Relaxed structures: Sc5GeS5

Films of Sc5GeS5 were cut with (010) or (100) faces. Each has the bulk's composition, and bare surfaces. Indices refer to the conventional cell of the ordered crystal (C2/m). The in-plane lattice was held at the bulk's, and all atoms relaxed.

Sc5GeS5 (C2/m), relaxed in r2SCAN+D3(BJ)-ATM:
{"group": "C2/m", "cell": {"a": 11.711, "b": 5.238, "c": 7.401, "beta": 108.37}, "sites": [["Ge", "2b", 0, 0.5, 0], ["S", "2d", 0, 0.5, 0.5], ["S", "4i", 0.1692, 0, 0.3336], ["S", "4i", 0.1713, 0, 0.8396], ["Sc", "2a", 0, 0, 0], ["Sc", "4i", 0.162, 0.5, 0.824], ["Sc", "4i", 0.1658, 0.5, 0.3382]]}

The (010) surface of Sc5GeS5 (C2/m), 7.8 Å film, relaxed in r2SCAN:
33
Lattice="7.4331 -0.0064 0 -3.7029 11.1744 0 0 0 18.1979" pbc="T T F"
S 3.717 -0.003 6.224
Ge 0 0 6.275
S 3.774 3.651 6.432
S -0.044 7.517 6.432
S -0.077 3.65 6.456
S 3.807 7.518 6.456
Sc 5.544 1.811 6.606
Sc 1.861 1.874 6.588
Sc -1.851 5.587 6.553
Sc 1.869 9.294 6.588
Sc -1.814 9.357 6.606
Sc 0 0 9.099
S 1.853 1.881 9.099
S 5.586 1.864 9.099
Sc 0.051 3.783 9.099
Sc 3.659 3.76 9.099
Ge -1.851 5.587 9.099
S 1.865 5.584 9.099
Sc 0.071 7.408 9.099
Sc 3.679 7.385 9.099
S -1.856 9.304 9.099
S 1.877 9.287 9.099
Sc 5.544 1.811 11.592
Sc 1.861 1.874 11.61
Sc -1.851 5.587 11.645
Sc 1.869 9.294 11.61
Sc -1.814 9.357 11.592
S -0.077 3.65 11.742
S 3.807 7.518 11.742
S 3.774 3.651 11.766
S -0.044 7.517 11.766
Ge 0 0 11.923
S 3.717 -0.003 11.974

The (010) surface of Sc5GeS5 (C2/m), 7.8 Å film, relaxed in PBEsol:
33
Lattice="7.3385 0.0011 0 -3.6446 11.0029 0 0 0 18.1979" pbc="T T F"
Ge 0 0 6.306
S 3.669 0.001 6.261
S -0.059 3.607 6.478
S 3.711 3.628 6.457
S -0.018 7.375 6.457
S 3.752 7.397 6.478
Sc 5.466 1.809 6.633
Sc 1.853 1.856 6.615
Sc -1.822 5.501 6.567
Sc 1.841 9.148 6.615
Sc -1.772 9.194 6.633
Sc 0 0 9.099
S 1.85 1.829 9.099
S 5.505 1.833 9.099
Sc 0.061 3.707 9.099
Sc 3.615 3.696 9.099
Ge -1.822 5.501 9.099
S 1.847 5.502 9.099
Sc 0.079 7.308 9.099
Sc 3.633 7.297 9.099
S -1.811 9.17 9.099
S 1.844 9.175 9.099
Sc 5.466 1.809 11.565
Sc 1.853 1.856 11.583
Sc -1.822 5.501 11.63
Sc 1.841 9.148 11.583
Sc -1.772 9.194 11.565
S -0.059 3.607 11.72
S 3.711 3.628 11.741
S -0.018 7.375 11.741
S 3.752 7.397 11.72
Ge 0 0 11.892
S 3.669 0.001 11.936

The (010) surface of Sc5GeS5 (C2/m), 7.8 Å film, relaxed in r2SCAN+D3(BJ)-ATM:
33
Lattice="7.4037 -0.0044 0 -3.6853 11.1139 0 0 0 18.1979" pbc="T T F"
S 3.702 -0.002 6.235
Ge 0 0 6.278
S 3.754 3.642 6.435
S -0.035 7.467 6.435
S -0.069 3.638 6.461
S 3.787 7.472 6.461
Sc 5.523 1.809 6.61
Sc 1.857 1.866 6.592
Sc -1.843 5.557 6.557
Sc 1.861 9.243 6.592
Sc -1.804 9.301 6.61
Sc 0 0 9.099
S 1.853 1.862 9.099
S 5.559 1.851 9.099
Sc 3.646 3.738 9.099
Sc 0.054 3.759 9.099
Ge -1.843 5.557 9.099
S 1.859 5.555 9.099
Sc 0.073 7.371 9.099
Sc 3.665 7.351 9.099
S 1.866 9.247 9.099
S -1.84 9.259 9.099
Sc 5.523 1.809 11.587
Sc 1.857 1.866 11.606
Sc -1.843 5.557 11.641
Sc 1.861 9.243 11.606
Sc -1.804 9.301 11.587
S -0.069 3.638 11.737
S 3.787 7.472 11.737
S 3.754 3.642 11.763
S -0.035 7.467 11.763
Ge 0 0 11.92
S 3.702 -0.002 11.963

The (100) surface of Sc5GeS5 (C2/m), 11.0 Å film, relaxed in r2SCAN:
22
Lattice="5.2585 0 0 0 7.4331 0 0 0 22.2494" pbc="T T F"
S 2.629 3.753 6.32
S 2.629 7.431 6.321
Sc 0 0.121 6.683
Sc 0 3.632 6.688
Sc 2.629 5.589 8.091
Ge 0 5.598 8.314
S 0 1.87 8.4
Sc 0 0.037 10.248
Sc 0 3.708 10.206
S 2.629 3.773 10.224
S 2.629 7.422 10.21
S 0 1.905 12.04
Sc 2.629 1.856 12.001
S 0 5.553 12.026
Sc 2.629 5.618 12.043
S 2.629 0.024 13.849
Ge 2.629 3.728 13.936
Sc 0 3.737 14.159
Sc 2.629 1.772 15.567
Sc 2.629 5.695 15.562
S 0 1.896 15.928
S 0 5.573 15.93

The (100) surface of Sc5GeS5 (C2/m), 11.0 Å film, relaxed in PBEsol:
22
Lattice="5.1996 0 0 0 7.3385 0 0 0 22.2494" pbc="T T F"
S 2.6 0.007 6.4
S 2.6 3.692 6.395
Sc 0 0.12 6.733
Sc 0 3.58 6.736
Sc 2.6 5.514 8.171
S 0 1.846 8.448
Ge 0 5.523 8.367
S 2.6 0.003 10.186
Sc 0 3.653 10.247
S 2.6 3.713 10.209
Sc 0 0.043 10.281
Sc 2.6 1.826 11.968
S 0 5.495 12.04
Sc 2.6 5.555 12.002
S 0 1.866 12.063
S 2.6 0.023 13.801
Ge 2.6 3.684 13.882
Sc 0 3.693 14.078
Sc 2.6 1.749 15.516
Sc 2.6 5.628 15.513
S 0 1.862 15.849
S 0 5.516 15.854

The (100) surface of Sc5GeS5 (C2/m), 11.0 Å film, relaxed in r2SCAN+D3(BJ)-ATM:
22
Lattice="5.2382 0 0 0 7.4037 0 0 0 22.2494" pbc="T T F"
S 2.619 0.002 6.34
S 2.619 3.733 6.337
Sc 0 0.12 6.696
Sc 0 3.616 6.701
Sc 2.619 5.567 8.116
Ge 0 5.575 8.329
S 0 1.862 8.415
Sc 0 3.692 10.215
S 2.619 3.754 10.219
S 2.619 7.397 10.204
Sc 0 0.038 10.255
Sc 2.619 1.848 11.994
S 0 1.893 12.046
S 0 5.535 12.031
Sc 2.619 5.597 12.034
S 2.619 0.023 13.835
Ge 2.619 3.714 13.92
Sc 0 3.723 14.133
Sc 2.619 5.673 15.549
Sc 2.619 1.765 15.553
S 0 1.884 15.91
S 0 5.556 15.912
